Relaxed structures: InAl3P2As2

One point defect at a time was put into InAl3P2As2: Al vacancy (site 1 of 2); As vacancy (next to 2 Al and 2 In); As vacancy (next to 4 Al). The perfect cell has 32 atoms. Its lattice was held, and the atoms relaxed.

A neutral Al vacancy (site 1 of 2) in InAl3P2As2 (Amm2), 32-atom cell, spin-polarized, relaxed in PBEsol (GPAW) (doubtful):
31
Lattice="0 -8.0383 0 8.0127 4.0191 5.672 -8.0127 -4.0191 5.672" pbc="T T T"
P -2.015 -6.182 1.518
P 2.015 -6.182 1.518
P -1.982 -2.013 1.485
P 1.982 -2.013 1.485
Al 0 -6.124 2.828
Al -3.986 -2.048 2.825
Al 0 -2.043 2.821
Al 3.986 -2.048 2.825
Al -4.033 -6.108 2.861
Al 4.033 1.93 2.861
As 0 -0.061 4.233
As -4.241 -8.109 4.267
As -4.024 -4.066 4.287
As 0 -4.082 4.259
As 4.024 -4.066 4.287
As 4.241 -0.071 4.267
In -6.529 -8.144 5.693
Al -1.998 -4.081 5.727
Al 1.998 -4.081 5.727
In 6.529 -0.106 5.693
In -2.082 -8.047 5.78
Al -6.035 -4.083 5.766
Al 6.035 -4.083 5.766
In 2.082 -0.009 5.78
P -2.004 -5.951 7.213
P 2.004 -5.951 7.213
P -1.95 -2.149 7.179
P 1.95 -2.149 7.179
Al 0 -5.941 8.545
As 0 -2.469 8.574
As 0 -0.006 9.898

A neutral As vacancy (next to 2 Al and 2 In) in InAl3P2As2 (Amm2), 32-atom cell, spin-polarized, relaxed in r2SCAN (VASP):
{"group": "Imm2", "cell": {"a": 8.044, "b": 16.021, "c": 11.361}, "sites": [["Al", "4c", 0.2376, 0.5, 0.255], ["Al", "4c", 0.2472, 0.5, 0.7538], ["Al", "4d", 0, 0.124, 0.9957], ["Al", "4d", 0, 0.3735, 0.9906], ["Al", "8e", 0.2494, 0.2492, 0.2537], ["As", "2a", 0, 0, 0.1259], ["As", "2b", 0, 0.5, 0.1189], ["As", "2b", 0, 0.5, 0.6316], ["As", "4d", 0, 0.2365, 0.6332], ["As", "4d", 0, 0.2499, 0.1236], ["In", "4d", 0, 0.0935, 0.5094], ["In", "4d", 0, 0.3688, 0.4964], ["P", "8e", 0.2386, 0.1246, 0.8678], ["P", "8e", 0.2438, 0.376, 0.8715]]}

A neutral As vacancy (next to 2 Al and 2 In) in InAl3P2As2 (Amm2), 32-atom cell, spin-polarized, relaxed in PBEsol (GPAW):
{"group": "Imm2", "cell": {"a": 8.038, "b": 16.025, "c": 11.344}, "sites": [["Al", "4c", 0.2449, 0.5, 0.2518], ["Al", "4c", 0.2479, 0.5, 0.7547], ["Al", "4d", 0, 0.124, 0.9956], ["Al", "4d", 0, 0.3737, 0.9912], ["Al", "8e", 0.2495, 0.2486, 0.2542], ["As", "2a", 0, 0, 0.1262], ["As", "2b", 0, 0.5, 0.1194], ["As", "2b", 0, 0.5, 0.6312], ["As", "4d", 0, 0.2376, 0.6317], ["As", "4d", 0, 0.2498, 0.1239], ["In", "4d", 0, 0.0933, 0.5116], ["In", "4d", 0, 0.3699, 0.4942], ["P", "8e", 0.238, 0.1244, 0.8669], ["P", "8e", 0.2452, 0.3764, 0.8733]]}

A neutral As vacancy (next to 4 Al) in InAl3P2As2 (Amm2), 32-atom cell, spin-polarized, relaxed in r2SCAN (VASP):
{"group": "Imm2", "cell": {"a": 8.044, "b": 16.021, "c": 11.361}, "sites": [["Al", "4c", 0.2322, 0, 0.7675], ["Al", "4c", 0.2435, 0, 0.2511], ["Al", "4d", 0, 0.1321, 0.0002], ["Al", "4d", 0, 0.4026, 0.9898], ["Al", "8e", 0.2471, 0.2508, 0.2526], ["As", "2a", 0, 0, 0.1195], ["As", "2a", 0, 0, 0.6328], ["As", "2b", 0, 0.5, 0.6384], ["As", "4d", 0, 0.249, 0.637], ["As", "4d", 0, 0.2647, 0.1221], ["In", "4d", 0, 0.1263, 0.4917], ["In", "4d", 0, 0.3752, 0.4978], ["P", "8e", 0.2376, 0.127, 0.8734], ["P", "8e", 0.2403, 0.3761, 0.8665]]}

A neutral As vacancy (next to 4 Al) in InAl3P2As2 (Amm2), 32-atom cell, spin-polarized, relaxed in PBEsol (GPAW):
{"group": "Imm2", "cell": {"a": 8.038, "b": 16.025, "c": 11.344}, "sites": [["Al", "4c", 0.2362, 0, 0.7644], ["Al", "4c", 0.243, 0, 0.2521], ["Al", "4d", 0, 0.1318, 0.9991], ["Al", "4d", 0, 0.4033, 0.993], ["Al", "8e", 0.2465, 0.2505, 0.253], ["As", "2a", 0, 0, 0.1192], ["As", "2a", 0, 0, 0.6315], ["As", "2b", 0, 0.5, 0.6385], ["As", "4d", 0, 0.2492, 0.6365], ["As", "4d", 0, 0.2649, 0.1213], ["In", "4d", 0, 0.1265, 0.4915], ["In", "4d", 0, 0.3754, 0.4977], ["P", "8e", 0.239, 0.1267, 0.8727], ["P", "8e", 0.2394, 0.3762, 0.868]]}
